Relaxed structures: RhPdAs

In RhPdAs, every As atom was replaced by P or Bi. Each began in the structure of RhPdAs, and the atoms and the lattice relaxed within its symmetry.

RhPdAs (P4/nmm), relaxed in PBEsol (our DFT code):
{"group": "P4/nmm", "origin": 2, "cell": {"a": 3.853, "c": 6.135}, "sites": [["As", "2c", 0.25, 0.25, 0.2443], ["Pd", "2c", 0.25, 0.25, 0.6329], ["Rh", "2a", 0.25, 0.75, 0]]}

RhPdAs (P4/nmm), relaxed in LDA (GPAW):
{"group": "P4/nmm", "origin": 2, "cell": {"a": 3.833, "c": 6.094}, "sites": [["As", "2c", 0.25, 0.25, 0.2455], ["Pd", "2c", 0.25, 0.25, 0.6334], ["Rh", "2a", 0.25, 0.75, 0]]}

RhPdAs (P4/nmm), relaxed in r2SCAN+rVV10 (VASP):
{"group": "P4/nmm", "origin": 2, "cell": {"a": 3.878, "c": 6.163}, "sites": [["As", "2c", 0.25, 0.25, 0.242], ["Pd", "2c", 0.25, 0.25, 0.6297], ["Rh", "2a", 0.25, 0.75, 0]]}

RhPdAs (P4/nmm), relaxed in SCAN+rVV10 (VASP):
{"group": "P4/nmm", "origin": 2, "cell": {"a": 3.865, "c": 6.099}, "sites": [["As", "2c", 0.25, 0.25, 0.2411], ["Pd", "2c", 0.25, 0.25, 0.6276], ["Rh", "2a", 0.25, 0.75, 0]]}

RhPdAs (P4/nmm), relaxed in HISS (our DFT code):
{"group": "P4/nmm", "origin": 2, "cell": {"a": 3.857, "c": 6.126}, "sites": [["As", "2c", 0.25, 0.25, 0.2362], ["Pd", "2c", 0.25, 0.25, 0.625], ["Rh", "2a", 0.25, 0.75, 0]]}

RhPdAs (P4/nmm), relaxed in HSE06 (our DFT code):
{"group": "P4/nmm", "origin": 2, "cell": {"a": 3.867, "c": 6.152}, "sites": [["As", "2c", 0.25, 0.25, 0.2381], ["Pd", "2c", 0.25, 0.25, 0.6263], ["Rh", "2a", 0.25, 0.75, 0]]}

RhPdP (P4/nmm), relaxed in PBEsol (our DFT code):
{"group": "P4/nmm", "origin": 2, "cell": {"a": 3.78, "c": 5.894}, "sites": [["P", "2c", 0.25, 0.25, 0.2337], ["Pd", "2c", 0.25, 0.25, 0.6148], ["Rh", "2a", 0.25, 0.75, 0]]}

RhPdP (P4/nmm), relaxed in LDA (GPAW):
{"group": "P4/nmm", "origin": 2, "cell": {"a": 3.762, "c": 5.863}, "sites": [["P", "2c", 0.25, 0.25, 0.2348], ["Pd", "2c", 0.25, 0.25, 0.6148], ["Rh", "2a", 0.25, 0.75, 0]]}

RhPdP (P4/nmm), relaxed in r2SCAN+rVV10 (VASP):
{"group": "P4/nmm", "origin": 2, "cell": {"a": 3.809, "c": 5.919}, "sites": [["P", "2c", 0.25, 0.25, 0.2309], ["Pd", "2c", 0.25, 0.25, 0.6106], ["Rh", "2a", 0.25, 0.75, 0]]}

RhPdP (P4/nmm), relaxed in SCAN+rVV10 (VASP):
{"group": "P4/nmm", "origin": 2, "cell": {"a": 3.791, "c": 5.886}, "sites": [["P", "2c", 0.25, 0.25, 0.2308], ["Pd", "2c", 0.25, 0.25, 0.61], ["Rh", "2a", 0.25, 0.75, 0]]}

RhPdP (P4/nmm), relaxed in HSE06 (our DFT code):
{"group": "P4/nmm", "origin": 2, "cell": {"a": 3.795, "c": 5.899}, "sites": [["P", "2c", 0.25, 0.25, 0.2289], ["Pd", "2c", 0.25, 0.25, 0.6099], ["Rh", "2a", 0.25, 0.75, 0]]}

RhPdBi (P4/nmm), unstable to distortion according to a learned potential, relaxed in PBEsol (our DFT code):
{"group": "P4/nmm", "origin": 2, "cell": {"a": 4.114, "c": 6.505}, "sites": [["Bi", "2c", 0.25, 0.25, 0.2776], ["Pd", "2c", 0.25, 0.25, 0.6986], ["Rh", "2a", 0.25, 0.75, 0]]}

RhPdBi (P4/nmm), unstable to distortion according to a learned potential, relaxed in LDA (GPAW):
{"group": "P4/nmm", "origin": 2, "cell": {"a": 4.082, "c": 6.447}, "sites": [["Bi", "2c", 0.25, 0.25, 0.2797], ["Pd", "2c", 0.25, 0.25, 0.7], ["Rh", "2a", 0.25, 0.75, 0]]}

RhPdBi (P4/nmm), unstable to distortion according to a learned potential, relaxed in r2SCAN+rVV10 (VASP):
{"group": "P4/nmm", "origin": 2, "cell": {"a": 4.129, "c": 6.556}, "sites": [["Bi", "2c", 0.25, 0.25, 0.2705], ["Pd", "2c", 0.25, 0.25, 0.6874], ["Rh", "2a", 0.25, 0.75, 0]]}

RhPdBi (P4/nmm), unstable to distortion according to a learned potential, relaxed in SCAN+rVV10 (VASP):
{"group": "P4/nmm", "origin": 2, "cell": {"a": 4.108, "c": 6.547}, "sites": [["Bi", "2c", 0.25, 0.25, 0.2695], ["Pd", "2c", 0.25, 0.25, 0.6859], ["Rh", "2a", 0.25, 0.75, 0]]}

RhPdBi (P4/nmm), unstable to distortion according to a learned potential, relaxed in HISS (our DFT code):
{"group": "P4/nmm", "origin": 2, "cell": {"a": 4.086, "c": 6.625}, "sites": [["Bi", "2c", 0.25, 0.25, 0.2571], ["Pd", "2c", 0.25, 0.25, 0.6661], ["Rh", "2a", 0.25, 0.75, 0]]}

RhPdBi (P4/nmm), unstable to distortion according to a learned potential, relaxed in HSE06 (our DFT code):
{"group": "P4/nmm", "origin": 2, "cell": {"a": 4.102, "c": 6.623}, "sites": [["Bi", "2c", 0.25, 0.25, 0.2603], ["Pd", "2c", 0.25, 0.25, 0.6707], ["Rh", "2a", 0.25, 0.75, 0]]}

RhPdP (P4/nmm), held on the lattice of RhPdAs, relaxed in r2SCAN (our DFT code):
{"group": "P4/nmm", "origin": 2, "cell": {"a": 3.887, "c": 6.171}, "sites": [["P", "2c", 0.25, 0.25, 0.2216], ["Pd", "2c", 0.25, 0.25, 0.5927], ["Rh", "2a", 0.25, 0.75, 0]]}

RhPdP (P4/nmm), held on the lattice of RhPdAs, relaxed in PBEsol (our DFT code):
{"group": "P4/nmm", "origin": 2, "cell": {"a": 3.853, "c": 6.135}, "sites": [["P", "2c", 0.25, 0.25, 0.2271], ["Pd", "2c", 0.25, 0.25, 0.6019], ["Rh", "2a", 0.25, 0.75, 0]]}

RhPdP (P4/nmm), held on the lattice of RhPdAs, relaxed in LDA (GPAW):
{"group": "P4/nmm", "origin": 2, "cell": {"a": 3.833, "c": 6.094}, "sites": [["P", "2c", 0.25, 0.25, 0.2282], ["Pd", "2c", 0.25, 0.25, 0.6017], ["Rh", "2a", 0.25, 0.75, 0]]}

RhPdP (P4/nmm), held on the lattice of RhPdAs, relaxed in r2SCAN+rVV10 (VASP):
{"group": "P4/nmm", "origin": 2, "cell": {"a": 3.878, "c": 6.163}, "sites": [["P", "2c", 0.25, 0.25, 0.2233], ["Pd", "2c", 0.25, 0.25, 0.5949], ["Rh", "2a", 0.25, 0.75, 0]]}

RhPdP (P4/nmm), held on the lattice of RhPdAs, relaxed in SCAN+rVV10 (VASP):
{"group": "P4/nmm", "origin": 2, "cell": {"a": 3.864, "c": 6.101}, "sites": [["P", "2c", 0.25, 0.25, 0.223], ["Pd", "2c", 0.25, 0.25, 0.5954], ["Rh", "2a", 0.25, 0.75, 0]]}

RhPdP (P4/nmm), held on the lattice of RhPdAs, relaxed in HSE06 (our DFT code):
{"group": "P4/nmm", "origin": 2, "cell": {"a": 3.867, "c": 6.151}, "sites": [["P", "2c", 0.25, 0.25, 0.2208], ["Pd", "2c", 0.25, 0.25, 0.5932], ["Rh", "2a", 0.25, 0.75, 0]]}
